Relaxed structures: TiO2

In TiO2, every Ti atom was replaced by Ge, Hf or W. Each began in the structure of TiO2, and the atoms and the lattice relaxed within its symmetry.

HfO2 (P42/mnm), held on the lattice of TiO2, relaxed in PBEsol:
{"group": "P4_2/mnm", "cell": {"a": 4.591, "c": 2.939}, "sites": [["Hf", "2b", 0, 0, 0.5], ["O", "4g", 0.2006, 0.7994, 0]]}
